Relaxed structures: Cu2HgGeS4

Films of Cu2HgGeS4 with (100) faces were cut to different thicknesses. Each has the bulk's composition, and bare surfaces. The in-plane lattice was held at the bulk's, and all atoms relaxed.

The (100) surface of Cu2HgGeS4 (I-42m), 5.5 Å film, relaxed in r2SCAN:
16
Lattice="5.507 0 0 0 10.4944 0 0 0 18.2122" pbc="T T F"
S 1.416 1.29 6.408
S 4.091 9.204 6.408
Ge 2.754 0 7.482
Cu 0.108 2.094 7.977
Cu 5.399 8.4 7.977
Hg 2.754 5.247 8.46
S 3.742 1.463 9.06
S 1.765 9.031 9.06
S 0.988 3.784 9.152
S 4.519 6.71 9.152
Hg 0 0 9.752
Cu 2.862 3.153 10.235
Cu 2.646 7.341 10.235
Ge 0 5.247 10.73
S 4.17 3.957 11.804
S 1.337 6.537 11.804

The (100) surface of Cu2HgGeS4 (I-42m), 5.5 Å film, relaxed in PBEsol:
16
Lattice="5.4568 0 0 0 10.4587 0 0 0 18.2122" pbc="T T F"
S 1.38 1.284 6.416
S 4.077 9.175 6.416
Ge 2.728 0 7.503
Cu 0.1 2.071 7.994
Cu 5.357 8.387 7.994
Hg 2.728 5.229 8.452
S 3.702 1.469 9.081
S 0.974 3.76 9.131
S 4.483 6.698 9.131
S 1.754 8.99 9.081
Hg 0 0 9.761
Cu 2.828 3.158 10.218
Cu 2.629 7.301 10.218
Ge 0 5.229 10.709
S 4.108 3.945 11.796
S 1.348 6.513 11.796

The (100) surface of Cu2HgGeS4 (I-42m), 8.2 Å film, relaxed in r2SCAN:
24
Lattice="5.507 0 0 0 10.4944 0 0 0 20.9406" pbc="T T F"
S 1.389 1.259 6.503
S 4.118 9.236 6.503
Hg 2.754 5.247 7.049
Ge 2.754 0 7.638
Cu 0.331 2.172 8.161
Cu 5.176 8.322 8.161
S 3.935 1.465 9.036
S 1.572 9.03 9.036
S 1.255 3.906 9.176
S 4.252 6.588 9.176
Hg 0 0 10.47
Cu 2.754 2.828 10.47
Ge 0 5.247 10.47
Cu 2.754 7.667 10.47
S 4.252 3.906 11.764
S 1.255 6.588 11.764
S 1.572 1.465 11.905
S 3.935 9.03 11.905
Cu 5.176 2.172 12.78
Cu 0.331 8.322 12.78
Ge 2.754 0 13.303
Hg 2.754 5.247 13.892
S 4.118 1.259 14.438
S 1.389 9.236 14.438

The (100) surface of Cu2HgGeS4 (I-42m), 8.2 Å film, relaxed in PBEsol:
24
Lattice="5.4568 0 0 0 10.4587 0 0 0 20.9406" pbc="T T F"
S 1.357 1.25 6.506
S 4.1 9.209 6.506
Hg 2.728 5.229 7.296
Ge 2.728 0 7.655
Cu 0.326 2.129 8.179
Cu 5.131 8.33 8.179
S 3.899 1.461 9.059
S 1.558 8.998 9.059
S 1.242 3.853 9.176
S 4.215 6.606 9.176
Hg 0 0 10.47
Cu 2.728 2.798 10.47
Ge 0 5.229 10.47
Cu 2.728 7.661 10.47
S 4.215 3.853 11.764
S 1.242 6.606 11.764
S 1.558 1.461 11.881
S 3.899 8.998 11.881
Cu 5.131 2.129 12.761
Cu 0.326 8.33 12.761
Ge 2.728 0 13.286
Hg 2.728 5.229 13.645
S 4.1 1.25 14.435
S 1.357 9.209 14.435

The (100) surface of Cu2HgGeS4 (I-42m), 10.9 Å film, relaxed in r2SCAN:
32
Lattice="5.507 0 0 0 10.4944 0 0 0 23.669" pbc="T T F"
Hg 2.754 5.247 6.257
S 1.309 1.187 6.528
S 4.198 9.308 6.528
Ge 2.754 0 7.655
Cu 0.343 2.235 8.162
Cu 5.164 8.259 8.162
S 3.926 1.483 9.039
S 1.581 9.011 9.039
S 1.301 3.967 9.171
S 4.206 6.528 9.171
Hg 0 0 10.395
Ge 0 5.247 10.434
Cu 2.684 2.749 10.47
Cu 2.823 7.746 10.47
S 4.254 3.836 11.727
S 1.253 6.658 11.727
S 1.501 1.411 11.942
S 4.006 9.084 11.942
Ge 2.754 0 13.235
Cu 5.438 2.498 13.199
Cu 0.069 7.996 13.199
Hg 2.754 5.247 13.274
S 4.054 1.281 14.498
S 1.453 9.214 14.498
S 1.172 3.764 14.63
S 4.335 6.73 14.63
Cu 3.096 3.012 15.507
Cu 2.411 7.482 15.507
Ge 0 5.247 16.014
S 4.063 4.061 17.141
S 1.444 6.434 17.141
Hg 0 0 17.412

The (100) surface of Cu2HgGeS4 (I-42m), 10.9 Å film, relaxed in PBEsol:
32
Lattice="5.4568 0 0 0 10.4587 0 0 0 23.669" pbc="T T F"
S 1.208 1.116 6.581
Hg 2.728 5.229 6.601
S 4.249 9.342 6.581
Ge 2.728 0 7.711
Cu 0.337 2.198 8.232
Cu 5.119 8.26 8.232
S 3.876 1.497 9.087
S 1.58 8.961 9.087
S 1.294 3.942 9.166
S 4.163 6.517 9.166
Hg 0 0 10.391
Cu 2.629 2.735 10.49
Ge 0 5.229 10.453
Cu 2.827 7.724 10.49
S 4.184 3.807 11.733
S 1.273 6.652 11.733
S 1.456 1.423 11.936
S 4.001 9.036 11.936
Ge 2.728 0 13.216
Cu 5.358 2.495 13.179
Cu 0.099 7.964 13.179
Hg 2.728 5.229 13.278
S 4.023 1.287 14.503
S 1.434 9.171 14.503
S 1.148 3.732 14.582
S 4.309 6.727 14.582
Cu 3.066 3.031 15.437
Cu 2.391 7.428 15.437
Ge 0 5.229 15.958
Hg 0 0 17.068
S 3.936 4.113 17.088
S 1.521 6.346 17.088

The (100) surface of Cu2HgGeS4 (I-42m), 13.6 Å film, relaxed in r2SCAN:
40
Lattice="5.507 0 0 0 10.4944 0 0 0 26.3974" pbc="T T F"
Hg 2.754 5.247 6.395
S 1.33 1.209 6.511
S 4.177 9.285 6.511
Ge 2.754 0 7.635
Cu 0.339 2.22 8.154
Cu 5.168 8.275 8.154
S 3.923 1.477 9.028
S 1.584 9.018 9.028
S 1.297 3.953 9.157
S 4.21 6.541 9.157
Hg 0 0 10.37
Ge 0 5.247 10.404
Cu 2.685 2.749 10.462
Cu 2.822 7.746 10.462
S 4.271 3.84 11.709
S 1.237 6.655 11.709
S 1.501 1.416 11.957
S 4.006 9.079 11.957
Ge 2.754 0 13.199
Cu 0 2.623 13.199
Hg 2.754 5.247 13.199
Cu 0 7.872 13.199
S 4.006 1.416 14.44
S 1.501 9.079 14.44
S 1.237 3.84 14.688
S 4.271 6.655 14.688
Cu 2.822 2.749 15.935
Cu 2.685 7.746 15.935
Hg 0 0 16.028
Ge 0 5.247 15.994
S 4.21 3.953 17.241
S 1.297 6.541 17.241
S 1.584 1.477 17.37
S 3.923 9.018 17.37
Cu 5.168 2.22 18.243
Cu 0.339 8.275 18.243
Ge 2.754 0 18.763
S 4.177 1.209 19.886
S 1.33 9.285 19.886
Hg 2.754 5.247 20.003

The (100) surface of Cu2HgGeS4 (I-42m), 13.6 Å film, relaxed in PBEsol:
40
Lattice="5.4568 0 0 0 10.4587 0 0 0 26.3974" pbc="T T F"
S 1.263 1.175 6.56
S 4.193 9.284 6.56
Hg 2.728 5.229 6.811
Ge 2.728 0 7.684
Cu 0.333 2.177 8.229
Cu 5.124 8.282 8.229
S 3.878 1.482 9.082
S 1.579 8.977 9.082
S 1.289 3.914 9.171
S 4.167 6.544 9.171
Hg 0 0 10.386
Ge 0 5.229 10.435
Cu 2.647 2.732 10.498
Cu 2.81 7.727 10.498
S 4.216 3.807 11.73
S 1.241 6.652 11.73
S 1.465 1.426 11.955
S 3.992 9.033 11.955
Ge 2.728 0 13.199
Cu 0 2.619 13.199
Hg 2.728 5.229 13.199
Cu 0 7.84 13.199
S 3.992 1.426 14.442
S 1.465 9.033 14.442
S 1.241 3.807 14.667
S 4.216 6.652 14.667
Cu 2.81 2.732 15.899
Cu 2.647 7.727 15.899
Hg 0 0 16.011
Ge 0 5.229 15.962
S 4.167 3.914 17.226
S 1.289 6.544 17.226
S 1.579 1.482 17.316
S 3.878 8.977 17.316
Cu 5.124 2.177 18.168
Cu 0.333 8.282 18.168
Ge 2.728 0 18.713
Hg 2.728 5.229 19.586
S 4.193 1.175 19.838
S 1.263 9.284 19.838
